Relaxed structures: Ti3Nb3Pt2

In Ti3Nb3Pt2, every Pt atom was replaced by Pd, Au or Pb. Each began in the structure of Ti3Nb3Pt2, and the atoms and the lattice relaxed within its symmetry.

Ti3Nb3Pt2 (R32), relaxed in LDA (GPAW):
{"group": "R32", "cell": {"a": 7.081, "c": 8.694}, "sites": [["Nb", "9e", 0, 0.2526, 0.5], ["Pt", "6c", 0, 0, 0.2487], ["Ti", "9d", 0, 0.7531, 0]]}

Ti3Nb3Pt2 (R32), relaxed in revTPSS (VASP):
{"group": "R32", "cell": {"a": 7.172, "c": 8.804}, "sites": [["Nb", "9e", 0, 0.2524, 0.5], ["Pt", "6c", 0, 0, 0.248], ["Ti", "9d", 0, 0.7529, 0]]}

Ti3Nb3Pt2 (R32), relaxed in MS0 (VASP):
{"group": "R32", "cell": {"a": 7.17, "c": 8.806}, "sites": [["Nb", "9e", 0, 0.2528, 0.5], ["Pt", "6c", 0, 0, 0.2491], ["Ti", "9d", 0, 0.7521, 0]]}

Ti3Nb3Pd2 (R32), relaxed in PBEsol (VASP):
{"group": "R32", "cell": {"a": 7.141, "c": 8.775}, "sites": [["Nb", "9e", 0, 0.2508, 0.5], ["Pd", "6c", 0, 0, 0.2468], ["Ti", "9d", 0, 0.7514, 0]]}

Ti3Nb3Pd2 (R32), relaxed in MS0 (VASP):
{"group": "R32", "cell": {"a": 7.186, "c": 8.832}, "sites": [["Nb", "9e", 0, 0.251, 0.5], ["Pd", "6c", 0, 0, 0.2471], ["Ti", "9d", 0, 0.751, 0]]}

Ti3Nb3Au2 (R32), relaxed in PBEsol (VASP):
{"group": "R32", "cell": {"a": 7.2, "c": 8.88}, "sites": [["Au", "6c", 0, 0, 0.2406], ["Nb", "9e", 0, 0.2445, 0.5], ["Ti", "9d", 0, 0.7474, 0]]}

Ti3Nb3Au2 (R32), relaxed in MS0 (VASP):
{"group": "R32", "cell": {"a": 7.234, "c": 8.926}, "sites": [["Au", "6c", 0, 0, 0.241], ["Nb", "9e", 0, 0.2444, 0.5], ["Ti", "9d", 0, 0.7486, 0]]}

Ti3Nb3Pb2 (R32), spin-polarized, relaxed in PBEsol (VASP):
{"group": "R32", "cell": {"a": 7.472, "c": 9.064}, "sites": [["Nb", "9e", 0, 0.2406, 0.5], ["Pb", "6c", 0, 0, 0.2374], ["Ti", "9d", 0, 0.7332, 0]]}

Ti3Nb3Pb2 (R32), spin-polarized, relaxed in LDA (GPAW):
{"group": "R32", "cell": {"a": 7.389, "c": 8.995}, "sites": [["Nb", "9e", 0, 0.2401, 0.5], ["Pb", "6c", 0, 0, 0.2374], ["Ti", "9d", 0, 0.7345, 0]]}

Ti3Nb3Pb2 (R32), spin-polarized, relaxed in revTPSS (VASP) (doubtful):
{"group": "R32", "cell": {"a": 7.516, "c": 9.048}, "sites": [["Nb", "9e", 0, 0.2435, 0.5], ["Pb", "6c", 0, 0, 0.2393], ["Ti", "9d", 0, 0.734, 0]]}

Ti3Nb3Pb2 (R32), spin-polarized, relaxed in MS0 (VASP):
{"group": "R32", "cell": {"a": 7.485, "c": 9.23}, "sites": [["Nb", "9e", 0, 0.2393, 0.5], ["Pb", "6c", 0, 0, 0.2406], ["Ti", "9d", 0, 0.7396, 0]]}

Ti3Nb3Pb2 (R32), held on the lattice of Ti3Nb3Pt2, relaxed in r2SCAN (VASP):
{"group": "R32", "cell": {"a": 7.197, "c": 8.838}, "sites": [["Nb", "9e", 0, 0.2424, 0.5], ["Pb", "6c", 0, 0, 0.2397], ["Ti", "9d", 0, 0.7405, 0]]}

Ti3Nb3Pb2 (R32), held on the lattice of Ti3Nb3Pt2, relaxed in PBEsol (VASP):
{"group": "R32", "cell": {"a": 7.137, "c": 8.762}, "sites": [["Nb", "9e", 0, 0.2422, 0.5], ["Pb", "6c", 0, 0, 0.2394], ["Ti", "9d", 0, 0.7409, 0]]}

Ti3Nb3Pb2 (R32), held on the lattice of Ti3Nb3Pt2, relaxed in MS0 (VASP):
{"group": "R32", "cell": {"a": 7.171, "c": 8.807}, "sites": [["Nb", "9e", 0, 0.2434, 0.5], ["Pb", "6c", 0, 0, 0.2416], ["Ti", "9d", 0, 0.7432, 0]]}
